Orthorhombic In4Al3Sb7 from first principles

The starting structure is that of InSb (F-43m), with 3/7 of the In replaced by Al in one ordered arrangement.

r2SCAN: meta-GGA DFT (VASP), gave the structure
HSE06: hybrid DFT (VASP), at the r2SCAN geometry
PBEsol: plane-wave DFT (VASP), relaxed for itself

Computing times, on virtual CPUs of a shared Intel Xeon server
Method | k-points | One run
r2SCAN (VASP) | 6×6×6 | 4.5 min on 12 CPUs
PBEsol (VASP) | 6×6×6 | 2.7 min on 6 CPUs
TASK (VASP) | 6×6×6 | 30 min on 4 CPUs
HSE06 (VASP) | 3×3×3 | 8.9 min on 16 CPUs
One run is the wall time to compute the 14-atom cell from scratch, at fixed geometry with those k-points, plus any analysis of its bands, orbitals and charges, which differs between methods.

Spin-orbit coupling is left out of the properties listed below, though the crystal holds Sb.

The crystal is orthorhombic, Imm2 (No. 44), with a = 4.520 Å, b = 31.629 Å, c = 6.387 Å. Its sites are Al 4d (0, 0.2834, 0.998), 2a (0, 0, 0.001); In 4d (0, 0.1453, 0.999), 4d (0, 0.4288, 0.001); Sb 4d (0, 0.2175, 0.733), 4d (0, 0.3533, 0.764), 4d (0, 0.0694, 0.763), 2b (1/2, 0, 0.231). Al has 4 Sb at 2.67 to 2.71 Å; In has 4 Sb at 2.82 to 2.85 Å.

At 0 K, the machine-learned potential SevenNet-0+D3(BJ) finds no imaginary vibration in a supercell of 56 atoms.

Property | Method and value
Band gap (eV) | r2SCAN gives 0.77, HSE06 gives 1.02, PBEsol gives 0.34
Formation energy (eV/atom) | r2SCAN gives −0.245, PBEsol gives −0.086
Volume per atom (Å³) | r2SCAN gives 32.61, PBEsol gives 32.20
Harmonic-mean electron mass (m_e) | r2SCAN gives 0.051, PBEsol gives 0.026
Harmonic-mean hole mass (m_e) | r2SCAN gives 0.12, PBEsol gives 0.07

In r2SCAN the gap is direct; the valence edge is mainly Sb p; the conduction edge is mainly Sb s and In s.